Computed properties of Mg5Zn2S7 (Immm)

Mg5Zn2S7 was derived from Mg5Zn2O7 (Immm; itself made from MgO by substitution) by replacing O by S.

Method
We optimised the atoms and lattice with plane-wave r2SCAN in VASP, keeping the symmetry. For comparison we relaxed it with PBEsol (VASP) and the machine-learned potential SevenNet-l3i5.

Computing times, on virtual CPUs of a shared Intel Xeon server
Method | k-points | One run
r2SCAN (VASP) | 7×7×7 | 3.7 min on 16 CPUs
PBEsol (VASP) | 7×7×7 | 4.7 min on 2 CPUs
rSCAN (VASP) | 7×7×7 | 11 min on 4 CPUs
SevenNet-l3i5 | n/a | under 1 s on 1 CPU
One run is the wall time to compute the 14-atom cell from scratch, at fixed geometry with those k-points, plus any analysis of its bands, orbitals and charges, which differs between methods.

The formation energy's elemental references include the S8 molecule.

Structure
data_Mg5Zn2S7
_symmetry_space_group_name_H-M 'Immm'
_symmetry_Int_Tables_number 71
_cell_length_a 3.647
_cell_length_b 5.162
_cell_length_c 25.513
_cell_angle_alpha 90
_cell_angle_beta 90
_cell_angle_gamma 90
loop_
_atom_site_label
_atom_site_fract_x
_atom_site_fract_y
_atom_site_fract_z
S1 0.5 0 0.1405
S2 0 0.5 0.0711
S3 0.5 0 0
S4 0 0.5 0.2143
Mg1 0 0 0.3581
Mg2 0 0 0.5
Mg3 0 0 0.2137
Zn1 0 0 0.0707

Mg has 6 S at 2.57 to 2.61 Å; Zn has 6 S at 2.55 to 2.58 Å.

Stability
At 0 K, SevenNet-l3i5 finds it unstable, with imaginary vibration at the zone centre (down to 69i cm⁻¹).

Properties
Band gap (eV): r2SCAN gives 1.35, PBEsol gives 0.85
Formation energy (eV/atom): r2SCAN gives −1.386, PBEsol gives −1.212, SevenNet-l3i5 gives −1.152
Volume per atom (Å³): r2SCAN gives 17.15, PBEsol gives 16.93, SevenNet-l3i5 gives 17.61
Harmonic-mean electron mass (m_e): r2SCAN gives 0.483, PBEsol gives 0.475

In r2SCAN the gap is indirect; the valence edge is mainly S p; the conduction edge is mainly Zn s.